MgTi2O4 (I4/mmm)

MgTi2O4 was derived from MgLa2O4 (I4/mmm) by replacing La by Ti.

VASP relaxed the cell in PBE, with PBE PAW potentials (O, Mg, Ti_sv), a 520 eV cutoff, Gaussian smearing of 0.1 eV. A copy was also relaxed with the machine-learned potential SevenNet-0.

Computing times, on virtual CPUs of a shared server
Method | k-points | One run
PBE (VASP) | 9×9×9 | 3.5 min on 1 CPU
SevenNet-0 | n/a | under 1 s on 1 CPU
One run is the wall time to compute the 7-atom cell from scratch, at fixed geometry with those k-points, plus any analysis of its bands, orbitals and charges, which differs between methods.

A machine-learned potential finds that this structure, once disturbed, distorts and gains at least 512 meV per atom. The density of states is a broadened average over interpolated bands, and can be 20% or more from the value at the Fermi level itself. PBE often misses the gap of magnetic compounds like this one. Bulk MgTi2O4 was computed with parallel spins. At its relaxed geometry under PBE, the lower of two antiparallel starts ends within 15 meV per magnetic atom, so the true order is left open.

data_MgTi2O4
_symmetry_space_group_name_H-M 'I4/mmm'
_symmetry_Int_Tables_number 139
_cell_length_a 3.852
_cell_length_b 3.852
_cell_length_c 10.5
_cell_angle_alpha 90
_cell_angle_beta 90
_cell_angle_gamma 90
loop_
_atom_site_label
_atom_site_fract_x
_atom_site_fract_y
_atom_site_fract_z
O1 0 0.5 0
O2 0 0 0.1994
Mg1 0 0 0
Ti1 0 0 0.3667

Method | Formation energy (eV/atom) | Spin moment per atom (μB) | Volume per atom (Å³) | Density of states at E_F (states/eV per atom)
PBE | −2.207 | 0.29 | 11.13 | 0.40
SevenNet-0 | −2.238 | n/a | 10.56 | n/a

It has no band gap in PBE, and the states at the Fermi level are mainly Ti d.

A sample of this composition has been made, with a cell that fits P41212 (Schmidt et al., 2004).

At 0 K, SevenNet-0 finds it unstable, with imaginary vibration at the zone centre (down to 234i cm⁻¹).